Relaxed structures from a DFT study of interstitial Au in Si3N4 (P63/m)

They can include metastable forms and reference structures, such as a clean host or a free molecule. Learned potentials proposed many of the starting structures, and made any amorphous part.

A periodic cell (AuN96Si72, charge -1), relaxed in r2SCAN:
169
Lattice="0 13.1731 0 11.4083 6.5866 0 -3.8028 6.5866 -11.6244" pbc="T T T"
N -2.432 8.564 -10.907
N 1.016 11.004 -10.902
N 3.797 10.984 -10.9
Si -2.206 11.661 -10.893
Si 5.391 11.658 -10.903
Si 2.415 12.029 -10.893
N -2.394 13.385 -10.901
N 5.211 13.381 -10.907
N 1.373 15.148 -10.902
Si -0.214 15.847 -10.893
Si 7.394 15.856 -10.903
N -2.783 17.591 -10.907
N 0 17.566 -10.9
N 4.822 17.584 -10.902
N 7.607 17.574 -10.9
Si 1.591 18.248 -10.899
Si -1.381 18.609 -10.903
Si 6.22 18.61 -10.899
N 1.402 19.971 -10.902
N 5.179 21.74 -10.902
Si 3.593 22.438 -10.898
N -1.418 6.391 -9.459
Si -1.602 8.111 -9.451
N -0.01 8.78 -9.461
N 6.237 11.213 -9.459
Si 5.188 14.327 -9.451
N 6.585 15.346 -9.459
N 3.812 15.371 -9.461
N 2.436 17.815 -9.451
N 6.172 19.558 -9.452
N 2.796 21.922 -9.451
N 7.602 21.972 -9.46
Si 7.818 23.686 -9.451
Si 0.22 10.491 -9.444
N -1.371 11.206 -9.436
N 2.392 12.979 -9.437
Si -2.439 14.331 -9.443
Si 2.215 14.714 -9.444
N -1.025 15.351 -9.437
Si 4.01 17.089 -9.447
Si 1.379 20.923 -9.447
Si 6.015 21.284 -9.447
Si -1.39 5.459 -7.995
N -2.444 8.547 -8.002
Si 3.603 9.252 -7.994
N 1.1 10.906 -8.02
N 3.836 10.96 -8.014
N 8.617 11.024 -8.002
Si -2.252 11.632 -7.994
Si 5.415 11.655 -7.995
Si 2.463 12.003 -7.995
N -2.52 13.362 -8.019
N 5.233 13.38 -8.002
N 1.416 15.268 -8.019
Si 7.379 15.837 -7.995
Si -0.215 15.901 -7.995
N 0.001 17.612 -8.013
N 4.804 17.582 -7.992
N 7.566 17.552 -8.014
Si 1.597 18.265 -7.994
Si 6.203 18.607 -7.994
N 1.409 19.988 -7.992
N 5.19 21.726 -7.992
Au -0.002 13.178 -6.564
N -1.414 6.408 -6.541
Si 1.377 7.772 -6.539
Si -1.584 8.146 -6.541
N 2.807 8.75 -6.539
N 0.005 8.818 -6.539
Si 7.839 10.48 -6.541
Si 0.206 10.573 -6.542
N -1.52 11.008 -6.54
N 6.249 11.201 -6.541
N 2.637 12.95 -6.54
Si 5.15 14.325 -6.541
Si 2.155 14.664 -6.543
N 6.569 15.341 -6.541
N 3.773 15.366 -6.54
N -1.12 15.575 -6.54
Si 3.992 17.077 -6.539
N 2.429 17.825 -6.539
N 6.167 19.547 -6.539
Si 9.042 20.89 -6.542
Si 6.034 21.276 -6.539
N 7.625 21.941 -6.54
N 0.003 4.439 -5.067
Si 1.599 5.093 -5.084
Si -1.389 5.458 -5.087
N 1.41 6.815 -5.086
N 5.19 8.552 -5.086
Si 3.604 9.25 -5.084
N 1.094 10.916 -5.064
N 3.835 10.959 -5.066
N 8.617 11.024 -5.08
Si 5.414 11.655 -5.087
Si 2.464 12.003 -5.086
N 5.232 13.379 -5.08
N 8.964 15.133 -5.08
N 1.41 15.257 -5.065
Si 7.379 15.837 -5.087
Si -0.216 15.902 -5.086
N 4.804 17.583 -5.087
N 7.565 17.553 -5.066
Si 9.155 18.218 -5.086
Si 6.201 18.608 -5.084
N 8.9 19.948 -5.064
N -1.026 2.18 -3.643
N 2.436 4.641 -3.627
N 6.173 6.385 -3.627
Si 1.378 7.75 -3.632
Si 6.015 8.111 -3.632
N -0.009 8.781 -3.621
N 2.795 8.75 -3.627
N 7.602 8.797 -3.622
Si 0.22 10.493 -3.638
Si 7.818 10.511 -3.632
N 6.236 11.212 -3.624
N 2.394 12.979 -3.644
N 9.991 12.977 -3.623
Si 5.187 14.327 -3.631
Si 2.214 14.713 -3.639
Si 9.807 14.698 -3.631
N 6.585 15.347 -3.623
N 3.81 15.371 -3.622
Si 4.01 17.088 -3.632
N 10.036 17.791 -3.644
Si 8.971 20.917 -3.639
Si -0.214 2.675 -2.188
N 0.001 4.393 -2.179
Si 1.591 5.076 -2.179
Si 6.22 5.437 -2.179
N 1.403 6.799 -2.177
N 5.179 8.566 -2.177
Si 3.593 9.265 -2.179
N 1.015 11.006 -2.18
N 3.797 10.983 -2.179
N 8.625 11.004 -2.175
Si 5.391 11.659 -2.18
Si 2.416 12.028 -2.188
Si 10.027 12.022 -2.179
N 5.21 13.382 -2.175
N 1.372 15.146 -2.181
N 8.977 15.151 -2.175
Si 7.394 15.856 -2.179
N 4.822 17.585 -2.177
N 7.606 17.573 -2.179
Si 9.202 18.247 -2.188
N 9.017 19.972 -2.181
Si 4.011 3.917 -0.727
N 2.429 4.626 -0.725
N 6.19 6.387 -0.726
Si 1.379 7.748 -0.726
Si 8.987 7.747 -0.731
Si 6.013 8.112 -0.727
N -0.001 8.789 -0.729
N 2.785 8.764 -0.725
N 7.605 8.786 -0.729
N 10.389 8.767 -0.731
Si 0.209 10.505 -0.73
Si 7.814 10.502 -0.727
N 6.229 11.208 -0.727
N 2.391 12.973 -0.732
N 9.998 12.974 -0.727
Si 5.181 14.335 -0.727
Si 2.209 14.697 -0.731
Si 9.817 14.699 -0.727
N 3.8 15.374 -0.729
N 6.585 15.355 -0.727
N 10.032 17.796 -0.731

A periodic cell (AuN96Si72, atomic moments summing to 0.7 μB), relaxed in r2SCAN:
169
Lattice="0 13.1731 0 11.4083 6.5866 0 -3.8028 6.5866 -11.6244" pbc="T T T"
N -2.428 8.56 -10.901
N 1.016 11 -10.901
N 3.8 10.981 -10.898
Si -2.208 11.657 -10.898
Si 5.393 11.656 -10.899
Si 2.418 12.022 -10.898
N -2.391 13.382 -10.901
N 5.21 13.38 -10.901
N 1.374 15.143 -10.901
Si -0.211 15.846 -10.898
Si 7.396 15.851 -10.899
N -2.783 17.584 -10.902
N 0 17.563 -10.898
N 4.823 17.583 -10.901
N 7.608 17.568 -10.897
Si 1.591 18.243 -10.9
Si -1.381 18.605 -10.899
Si 6.223 18.606 -10.9
N 1.406 19.967 -10.9
N 5.178 21.735 -10.9
Si 3.593 22.436 -10.9
N -1.415 6.385 -9.45
N -0.004 8.779 -9.451
Si 0.216 10.49 -9.45
Si 2.217 14.704 -9.45
N 3.809 15.369 -9.451
N 7.603 21.963 -9.451
Si -1.597 8.106 -9.448
N 2.788 8.757 -9.45
N -1.37 11.207 -9.44
N 6.235 11.208 -9.45
N 2.389 12.973 -9.44
Si -2.434 14.33 -9.45
Si 5.187 14.327 -9.448
N -1.02 15.345 -9.44
N 6.588 15.345 -9.45
Si 4.012 17.087 -9.448
N 2.431 17.799 -9.45
N 6.187 19.555 -9.45
Si 1.382 20.917 -9.448
Si 6.013 21.28 -9.448
Si 7.817 23.678 -9.448
Si -1.389 5.445 -7.994
N -2.432 8.554 -7.996
Si 3.597 9.252 -7.995
N 1.066 10.94 -8.006
N 3.824 10.965 -8.001
Si -2.243 11.635 -8.003
Si 5.408 11.656 -7.993
Si 2.454 12.003 -8.003
N -2.469 13.368 -8.005
N 5.218 13.38 -7.996
N 1.402 15.216 -8.005
Si 7.388 15.837 -7.993
Si -0.213 15.887 -8.002
N 0.001 17.592 -8.001
N 4.813 17.587 -7.995
N 7.582 17.554 -8.001
Si 1.599 18.252 -7.996
Si 6.211 18.608 -7.995
N 1.415 19.973 -7.995
N 5.18 21.724 -7.995
N 8.622 24.178 -7.996
N -1.419 6.389 -6.539
Si 1.387 7.744 -6.54
Si -1.592 8.115 -6.539
N 0.004 8.778 -6.54
N 2.794 8.757 -6.539
Si 0.223 10.493 -6.54
Si 7.822 10.497 -6.54
N -1.448 11.09 -6.539
N 6.24 11.209 -6.539
N 2.529 12.963 -6.539
Au 0.001 13.175 -6.526
Si 5.178 14.326 -6.539
Si 2.21 14.708 -6.54
N 6.586 15.34 -6.539
N 3.805 15.376 -6.54
N -1.082 15.472 -6.539
Si 4.009 17.091 -6.54
N 2.429 17.804 -6.54
N 6.184 19.551 -6.54
Si 8.975 20.909 -6.54
Si 6.011 21.275 -6.54
N 7.599 21.956 -6.54
N 0.001 4.419 -5.077
Si 1.599 5.079 -5.084
Si -1.389 5.444 -5.085
N 1.415 6.801 -5.085
N 5.18 8.55 -5.085
Si 3.597 9.252 -5.083
N 1.068 10.936 -5.074
N 3.824 10.965 -5.077
N 8.622 11.005 -5.083
Si 5.408 11.656 -5.085
Si 2.455 12.003 -5.077
N 5.218 13.38 -5.083
N 8.976 15.14 -5.083
N 1.403 15.219 -5.074
Si 7.389 15.837 -5.085
Si -0.213 15.887 -5.076
N 4.812 17.587 -5.086
N 7.582 17.554 -5.077
Si 9.165 18.221 -5.076
Si 6.212 18.608 -5.084
N 8.935 19.955 -5.074
N -1.019 2.171 -3.639
N 2.431 4.625 -3.63
N 6.187 6.382 -3.63
Si 1.382 7.743 -3.631
Si 6.013 8.107 -3.632
N -0.005 8.778 -3.628
N 2.788 8.757 -3.629
N 7.602 8.79 -3.628
Si 0.216 10.489 -3.63
Si 7.816 10.505 -3.63
N 6.235 11.209 -3.628
N 2.387 12.973 -3.639
N 9.992 12.971 -3.628
Si 5.188 14.327 -3.63
Si 2.217 14.705 -3.629
Si 9.812 14.692 -3.63
N 6.588 15.345 -3.628
N 3.809 15.369 -3.628
Si 4.012 17.087 -3.632
N 10.039 17.795 -3.639
Si 8.974 20.917 -3.629
Si -0.211 2.672 -2.18
N 0 4.39 -2.181
Si 1.592 5.07 -2.18
Si 6.223 5.433 -2.18
N 1.406 6.793 -2.179
N 5.178 8.561 -2.179
Si 3.593 9.262 -2.18
N 1.017 11 -2.179
N 3.799 10.981 -2.181
N 8.625 10.998 -2.177
Si 5.392 11.656 -2.179
Si 2.418 12.022 -2.181
Si 10.027 12.018 -2.179
N 5.21 13.38 -2.177
N 1.375 15.143 -2.178
N 8.98 15.147 -2.177
Si 7.396 15.851 -2.179
N 4.823 17.583 -2.179
N 7.608 17.568 -2.181
Si 9.201 18.244 -2.18
N 9.016 19.968 -2.178
Si 4.012 3.913 -0.729
N 2.428 4.62 -0.726
N 6.194 6.382 -0.727
Si 1.381 7.744 -0.729
Si 8.987 7.745 -0.726
Si 6.014 8.107 -0.729
N 0 8.784 -0.728
N 2.785 8.763 -0.727
N 7.605 8.783 -0.728
N 10.391 8.763 -0.727
Si 0.209 10.5 -0.727
Si 7.815 10.499 -0.727
N 6.23 11.204 -0.728
N 2.391 12.968 -0.727
N 9.999 12.969 -0.728
Si 5.184 14.331 -0.727
Si 2.211 14.693 -0.726
Si 9.817 14.694 -0.727
N 3.802 15.371 -0.728
N 6.586 15.352 -0.728
N 10.033 17.793 -0.727

A periodic cell (AuN48Si36, charge +2, net moment 1 μB), relaxed in HSE06:
85
Lattice="3.8028 -6.5866 5.8122 -7.6055 0 5.8122 -3.8028 -6.5866 -5.8122" pbc="T T T"
N -2.769 -8.776 -2.178
N -6.216 -6.389 -2.187
N -2.421 -4.588 -2.183
N -1.025 -10.96 -0.722
Si -3.581 -9.265 -0.729
N -5.166 -8.567 -0.729
N -9.025 -6.806 -0.723
N -1.417 -6.788 -0.722
Si -6.23 -5.44 -0.734
Si -1.6 -5.066 -0.725
N -4.835 -4.406 -0.733
N -1.37 -1.99 -0.719
Si -0.206 -10.483 0.734
N -7.603 -8.767 0.716
N -2.77 -8.771 0.726
N 0.02 -8.772 0.745
Si -6.005 -8.111 0.718
Si -8.992 -7.747 0.74
Si -1.375 -7.737 0.727
N -6.189 -6.389 0.715
N -2.439 -4.61 0.721
Si -4.024 -3.912 0.722
N -3.807 -2.185 0.736
Si -2.207 -1.525 0.735
Si -5.374 -11.6 2.143
Si 1.339 -5.388 2.132
Si -2.401 -12.025 2.181
N -3.791 -10.984 2.177
N -1.014 -10.996 2.177
Si -3.583 -9.257 2.17
N -5.185 -8.59 2.176
N -9.037 -6.796 2.182
N -1.39 -6.788 2.18
Si -6.213 -5.455 2.166
Si -9.213 -5.084 2.181
Si -1.615 -5.066 2.172
N -7.613 -4.435 2.17
N -4.836 -4.401 2.17
N -0.027 -4.383 2.186
Si -7.333 -2.763 2.173
Si 0.212 -2.664 2.185
N -1.366 -1.963 2.179
N -6.315 -11.281 3.61
Si -0.219 -10.507 3.634
Si -7.877 -10.414 3.632
N -2.788 -8.768 3.628
N -0.011 -8.78 3.627
N -7.598 -8.743 3.635
Si -5.998 -8.093 3.624
Si -8.998 -7.723 3.639
Si -1.401 -7.739 3.623
N -6.174 -6.381 3.623
N 1.558 -6.377 3.606
N -2.437 -4.628 3.626
Si -4.015 -3.926 3.62
N -6.543 -2.252 3.647
N -3.776 -2.208 3.619
Si -2.188 -1.524 3.633
Si 1.571 -8.164 3.662
Si -5.143 -1.202 3.673
Si -5.4 -11.674 5.102
N -3.823 -10.992 5.06
Si -3.597 -9.281 5.071
N -5.179 -8.572 5.079
N -1.406 -6.794 5.082
Si -6.219 -5.43 5.065
Si 1.397 -5.409 5.11
Si -1.596 -5.066 5.069
N -7.609 -4.411 5.088
N -4.824 -4.403 5.075
N 0.004 -4.405 5.069
Si -7.388 -2.711 5.107
N -6.229 -11.192 6.538
N -2.777 -8.804 6.527
Si -6.009 -8.09 6.514
Si -1.397 -7.769 6.507
N -6.187 -6.371 6.527
N 1.406 -6.383 6.535
N -2.432 -4.601 6.524
Si -4.02 -3.88 6.51
N -6.584 -2.187 6.542
N -5.093 -8.482 8.006
N -1.558 -6.8 8.011
N -4.865 -4.34 7.97
Au -3.803 -6.589 8.714

A periodic cell (AuN48Si36, charge +1), relaxed in HSE06:
85
Lattice="3.8028 -6.5866 5.8122 -7.6055 0 5.8122 -3.8028 -6.5866 -5.8122" pbc="T T T"
N -2.763 -8.782 -2.174
N -6.199 -6.39 -2.174
N -2.41 -4.608 -2.175
N -1.001 -11.021 -0.72
Si -3.58 -9.265 -0.721
N -5.164 -8.562 -0.725
N -9.022 -6.796 -0.72
N -1.401 -6.797 -0.724
Si -6.21 -5.441 -0.721
Si -1.584 -5.074 -0.722
N -4.81 -4.421 -0.724
N -1.352 -1.964 -0.719
Si -0.199 -10.514 0.737
N -7.6 -8.781 0.731
N -2.769 -8.765 0.728
N 0.008 -8.797 0.731
Si -5.998 -8.116 0.728
Si -8.984 -7.745 0.737
Si -1.37 -7.745 0.727
N -6.181 -6.394 0.727
N -2.422 -4.622 0.727
Si -4.004 -3.921 0.727
N -3.782 -2.201 0.731
Si -2.192 -1.521 0.737
Si -2.397 -12.025 2.19
Si -5.354 -11.597 2.185
N -3.767 -10.973 2.186
N -0.995 -11.015 2.187
Si -3.57 -9.255 2.18
N -5.164 -8.57 2.181
N -9.019 -6.803 2.187
N -1.394 -6.795 2.18
Si -6.205 -5.455 2.179
Si 1.325 -5.444 2.185
Si -9.192 -5.085 2.19
Si -1.597 -5.072 2.18
N -7.595 -4.425 2.186
N -4.815 -4.417 2.18
N -0.01 -4.383 2.185
Si -7.344 -2.739 2.185
Si 0.216 -2.671 2.19
N -1.359 -1.962 2.186
N -6.197 -11.163 3.648
Si -0.199 -10.509 3.64
N -7.594 -8.783 3.635
N -2.772 -8.762 3.635
N 0.007 -8.791 3.635
Si -5.996 -8.114 3.632
Si -8.979 -7.745 3.64
Si -1.373 -7.742 3.632
N -6.178 -6.393 3.634
N 1.371 -6.392 3.646
N -2.424 -4.625 3.634
Si -4.006 -3.923 3.632
N -6.545 -2.225 3.647
N -3.786 -2.204 3.635
Si -2.195 -1.525 3.639
Si -7.802 -10.485 3.659
Si 1.586 -8.121 3.659
Si -5.156 -1.173 3.659
Si -5.375 -11.652 5.102
N -3.787 -10.987 5.092
Si -3.573 -9.277 5.081
N -5.156 -8.559 5.091
N -1.407 -6.793 5.091
Si -6.223 -5.44 5.08
Si 1.383 -5.436 5.101
Si -1.576 -5.063 5.079
N -7.598 -4.401 5.092
N -4.81 -4.428 5.09
N 0.013 -4.393 5.092
Si -7.38 -2.693 5.101
N -2.742 -8.809 6.537
Si -6.02 -8.124 6.522
Si -1.351 -7.758 6.522
N -6.233 -6.394 6.536
N -2.397 -4.578 6.536
Si -4.001 -3.897 6.522
N -6.569 -2.196 6.55
N -6.211 -11.197 6.551
N 1.407 -6.386 6.55
N -5.133 -8.534 7.997
N -1.441 -6.785 7.998
Au -3.791 -6.594 7.993
N -4.8 -4.46 7.997

A periodic cell (AuN48Si36, net moment 1 μB), relaxed in HSE06:
85
Lattice="3.8028 -6.5866 5.8122 -7.6055 0 5.8122 -3.8028 -6.5866 -5.8122" pbc="T T T"
N -2.77 -8.764 -2.172
N -6.18 -6.392 -2.172
N -2.421 -4.624 -2.172
N -1.007 -11.016 -0.734
Si -3.577 -9.263 -0.72
N -5.156 -8.554 -0.721
N -9.014 -6.792 -0.733
N -1.412 -6.795 -0.721
Si -6.21 -5.444 -0.721
Si -1.586 -5.073 -0.72
N -4.806 -4.431 -0.721
N -1.352 -1.972 -0.734
Si -0.208 -10.52 0.729
N -7.595 -8.761 0.721
N -2.775 -8.768 0.733
N -0.012 -8.804 0.721
Si -5.995 -8.107 0.73
Si -8.983 -7.733 0.729
Si -1.378 -7.745 0.731
N -6.182 -6.386 0.732
N -2.416 -4.626 0.732
Si -4 -3.927 0.73
N -3.766 -2.215 0.721
Si -2.182 -1.527 0.729
Si -2.416 -12.033 2.185
Si -5.376 -11.639 2.185
N -3.781 -10.976 2.186
N -1.01 -11.016 2.182
Si -3.58 -9.263 2.185
N -5.161 -8.551 2.186
N -9.013 -6.791 2.183
N -1.411 -6.801 2.187
Si -6.208 -5.441 2.184
Si 1.372 -5.443 2.185
Si -9.189 -5.064 2.185
Si -1.585 -5.076 2.184
N -7.592 -4.411 2.186
N -4.801 -4.428 2.186
N 0 -4.393 2.186
Si -7.368 -2.698 2.185
Si 0.233 -2.683 2.185
N -1.351 -1.974 2.183
N -6.195 -11.136 3.645
Si -7.81 -10.466 3.644
Si -0.208 -10.517 3.636
N -7.589 -8.76 3.646
N -2.779 -8.767 3.64
N -0.015 -8.799 3.646
Si -5.991 -8.105 3.641
Si 1.572 -8.137 3.644
Si -8.981 -7.735 3.637
Si -1.382 -7.743 3.642
N -6.179 -6.383 3.639
N 1.346 -6.404 3.644
N -2.414 -4.63 3.64
Si -4 -3.932 3.641
N -6.523 -2.24 3.645
N -3.769 -2.22 3.646
Si -2.185 -1.528 3.637
Si -5.135 -1.177 3.645
Si -5.381 -11.65 5.09
N -3.788 -10.991 5.091
Si -3.572 -9.279 5.091
N -5.154 -8.556 5.101
N -1.411 -6.793 5.102
Si -6.227 -5.44 5.091
Si 1.383 -5.442 5.089
Si -1.575 -5.061 5.092
N -7.601 -4.397 5.091
N -4.809 -4.432 5.101
N 0.016 -4.392 5.091
Si -7.375 -2.688 5.09
N -6.225 -11.215 6.539
N -2.72 -8.831 6.537
Si -6.033 -8.136 6.535
Si -1.335 -7.763 6.536
N -6.264 -6.403 6.536
N 1.429 -6.39 6.539
N -2.389 -4.547 6.537
Si -4.006 -3.881 6.535
N -6.576 -2.175 6.54
N -5.232 -8.678 7.995
N -1.265 -6.799 7.997
Au -3.791 -6.594 7.987
N -4.876 -4.303 7.996

A periodic cell (AuN48Si36, charge -1), relaxed in HSE06:
85
Lattice="3.8028 -6.5866 5.8122 -7.6055 0 5.8122 -3.8028 -6.5866 -5.8122" pbc="T T T"
N -2.807 -8.746 -2.195
N -6.169 -6.372 -2.195
N -2.432 -4.646 -2.194
N -1.104 -10.899 -0.716
Si -3.6 -9.255 -0.739
N -5.185 -8.554 -0.747
N -8.885 -6.77 -0.715
N -1.409 -6.803 -0.746
Si -6.212 -5.432 -0.739
Si -1.595 -5.08 -0.739
N -4.813 -4.409 -0.747
N -1.419 -2.097 -0.716
Si -0.222 -10.487 0.711
N -7.596 -8.786 0.713
N -0.002 -8.775 0.714
N -2.796 -8.739 0.712
Si -6.007 -8.11 0.71
Si -8.969 -7.741 0.711
Si -1.383 -7.738 0.71
N -6.168 -6.387 0.712
N -2.444 -4.641 0.712
Si -4.018 -3.919 0.71
N -3.81 -2.205 0.714
Si -2.218 -1.539 0.711
N -3.766 -10.966 2.15
N -7.611 -4.433 2.15
N -0.031 -4.369 2.149
Si -2.402 -12.024 2.158
Si -5.36 -11.625 2.169
N -1.006 -10.995 2.17
Si -3.576 -9.248 2.172
N -5.164 -8.55 2.16
N -9.017 -6.808 2.169
N -1.425 -6.787 2.159
Si -6.218 -5.455 2.171
Si 1.337 -5.418 2.169
Si -9.21 -5.084 2.16
Si -1.613 -5.063 2.172
N -4.821 -4.429 2.16
Si -7.386 -2.723 2.168
Si 0.203 -2.658 2.159
N -1.386 -1.964 2.169
N -6.094 -11 3.621
Si -7.818 -10.566 3.622
Si -0.194 -10.484 3.618
N -7.613 -8.814 3.619
N 0.03 -8.775 3.619
N -2.763 -8.746 3.622
Si -6.022 -8.149 3.62
Si 1.65 -8.076 3.621
Si -8.981 -7.765 3.619
Si -1.342 -7.73 3.619
N -6.19 -6.41 3.621
N 1.159 -6.367 3.62
N -2.454 -4.609 3.622
Si -4.044 -3.886 3.62
N -6.478 -2.398 3.62
N -3.825 -2.175 3.619
Si -2.232 -1.516 3.619
Si -5.239 -1.122 3.623
Si -5.362 -11.63 5.073
N -3.771 -10.96 5.092
Si -3.574 -9.243 5.075
N -5.162 -8.542 5.081
N -1.432 -6.79 5.081
Si -6.215 -5.46 5.075
Si 1.343 -5.418 5.072
Si -1.618 -5.064 5.075
N -7.603 -4.43 5.092
N -4.815 -4.434 5.08
N -0.033 -4.377 5.092
Si -7.39 -2.717 5.073
N -6.244 -11.218 6.512
N -2.778 -8.757 6.542
Si -6.011 -8.123 6.533
Si -1.37 -7.734 6.534
N -6.193 -6.392 6.542
N 1.428 -6.389 6.51
N -2.438 -4.617 6.542
Si -4.027 -3.909 6.533
N -6.591 -2.159 6.512
N -5.211 -8.672 7.96
N -1.296 -6.767 7.962
N -4.902 -4.327 7.961
Au -3.804 -6.588 9.457

A periodic cell (AuN48Si36, charge +3), relaxed in HSE06:
85
Lattice="3.8028 -6.5866 5.8122 -7.6055 0 5.8122 -3.8028 -6.5866 -5.8122" pbc="T T T"
N -2.758 -8.788 -2.174
N -6.218 -6.391 -2.189
N -2.418 -4.569 -2.184
N -1.027 -10.936 -0.714
Si -3.576 -9.27 -0.729
N -5.161 -8.575 -0.727
N -9.041 -6.822 -0.716
N -1.42 -6.788 -0.718
Si -6.234 -5.441 -0.737
Si -1.603 -5.066 -0.722
N -4.846 -4.394 -0.734
N -1.361 -1.986 -0.71
Si -0.202 -10.468 0.741
N -7.599 -8.762 0.713
N -2.759 -8.784 0.727
Si -6.002 -8.111 0.715
Si -1.372 -7.736 0.729
N -6.185 -6.389 0.711
N -2.445 -4.603 0.72
Si -4.029 -3.908 0.721
N -3.812 -2.171 0.741
Si -2.203 -1.523 0.745
N 0.044 -8.759 0.761
Si -8.995 -7.756 0.752
Si -5.385 -11.595 2.123
Si 1.342 -5.362 2.109
Si -2.395 -12.024 2.185
N -3.804 -11 2.176
N -1.017 -10.983 2.18
Si -3.581 -9.266 2.166
N -5.187 -8.608 2.176
N -9.045 -6.799 2.187
N -1.387 -6.786 2.181
Si -6.213 -5.457 2.16
Si -9.22 -5.091 2.184
Si -1.621 -5.064 2.168
N -7.623 -4.44 2.163
N -4.848 -4.389 2.167
N -0.032 -4.386 2.193
Si -7.294 -2.787 2.179
Si 0.214 -2.666 2.191
N -1.362 -1.962 2.183
N -6.397 -11.383 3.589
Si -0.221 -10.497 3.639
Si -7.917 -10.39 3.625
N -2.785 -8.781 3.625
N 0.001 -8.764 3.628
N -7.588 -8.737 3.641
Si -5.991 -8.086 3.62
Si -8.998 -7.72 3.645
Si -1.407 -7.74 3.619
N -6.166 -6.378 3.617
N 1.668 -6.363 3.59
N -2.441 -4.629 3.622
Si -4.016 -3.925 3.613
N -3.771 -2.205 3.612
Si -2.182 -1.526 3.637
Si 1.583 -8.169 3.682
N -6.529 -2.279 3.659
Si -5.145 -1.228 3.696
N -3.846 -11.005 5.043
Si -5.414 -11.701 5.113
Si -3.601 -9.295 5.064
N -5.173 -8.57 5.079
N -1.418 -6.798 5.081
Si -6.216 -5.421 5.052
Si 1.417 -5.395 5.125
Si -1.6 -5.068 5.06
N -7.612 -4.416 5.091
N -4.825 -4.396 5.067
N 0.009 -4.42 5.063
Si -7.382 -2.722 5.118
N -6.235 -11.194 6.538
N -2.776 -8.828 6.519
Si -5.994 -8.063 6.505
Si -1.417 -7.783 6.492
N -6.17 -6.356 6.52
N 1.418 -6.38 6.536
N -2.442 -4.605 6.514
Si -4.027 -3.869 6.499
N -6.583 -2.195 6.55
N -5.012 -8.381 8.028
N -1.668 -6.814 8.028
N -4.879 -4.312 7.958
Au -3.803 -6.589 8.713

A periodic cell (AuN48Si36, charge +3), relaxed in DD-RSH-CAM:
85
Lattice="3.8028 -6.5866 5.8122 -7.6055 0 5.8122 -3.8028 -6.5866 -5.8122" pbc="T T T"
N -2.764 -8.788 -2.174
N -6.215 -6.385 -2.189
N -2.415 -4.576 -2.185
N -1.02 -10.931 -0.714
Si -3.583 -9.269 -0.729
N -5.166 -8.57 -0.726
N -9.043 -6.83 -0.715
N -1.42 -6.794 -0.718
Si -6.23 -5.436 -0.737
Si -1.6 -5.072 -0.723
N -4.84 -4.391 -0.734
N -1.365 -1.981 -0.709
Si -0.194 -10.467 0.742
N -7.599 -8.763 0.713
N -2.765 -8.786 0.727
Si -6.005 -8.105 0.715
Si -1.375 -7.741 0.73
N -6.186 -6.383 0.711
N -2.439 -4.607 0.719
Si -4.022 -3.908 0.721
N -3.813 -2.171 0.741
Si -2.206 -1.517 0.745
N 0.046 -8.758 0.762
Si -8.998 -7.763 0.753
Si -5.385 -11.604 2.122
Si 1.347 -5.354 2.107
Si -2.392 -12.018 2.187
N -3.807 -11.001 2.177
N -1.013 -10.979 2.18
Si -3.588 -9.266 2.166
N -5.19 -8.601 2.177
N -9.044 -6.805 2.187
N -1.391 -6.792 2.181
Si -6.209 -5.452 2.16
Si -9.216 -5.098 2.185
Si -1.618 -5.07 2.168
N -7.622 -4.439 2.164
N -4.841 -4.389 2.166
N -0.031 -4.387 2.193
Si -7.299 -2.787 2.18
Si 0.206 -2.666 2.192
N -1.367 -1.959 2.184
N -6.4 -11.395 3.586
Si -0.214 -10.498 3.639
Si -7.912 -10.39 3.624
N -2.79 -8.785 3.624
N 0.004 -8.762 3.627
N -7.589 -8.738 3.64
Si -5.996 -8.079 3.62
Si -9.002 -7.725 3.645
Si -1.411 -7.746 3.618
N -6.167 -6.372 3.617
N 1.675 -6.356 3.588
N -2.435 -4.632 3.621
Si -4.009 -3.925 3.613
N -3.771 -2.204 3.612
Si -2.185 -1.521 3.637
Si 1.582 -8.16 3.683
N -6.536 -2.28 3.66
Si -5.149 -1.237 3.698
N -3.849 -11.006 5.043
Si -5.411 -11.711 5.115
Si -3.609 -9.297 5.063
N -5.176 -8.563 5.078
N -1.421 -6.804 5.08
Si -6.213 -5.414 5.051
Si 1.423 -5.386 5.127
Si -1.596 -5.074 5.059
N -7.612 -4.415 5.092
N -4.819 -4.394 5.066
N 0.01 -4.42 5.064
Si -7.389 -2.722 5.119
N -6.232 -11.201 6.539
N -2.783 -8.833 6.519
Si -5.997 -8.052 6.502
Si -1.422 -7.792 6.489
N 1.421 -6.373 6.536
N -6.168 -6.347 6.52
N -2.437 -4.61 6.514
Si -4.019 -3.869 6.498
N -6.589 -2.197 6.551
N -5.008 -8.369 8.03
N -1.675 -6.822 8.029
N -4.872 -4.311 7.956
Au -3.802 -6.588 8.716
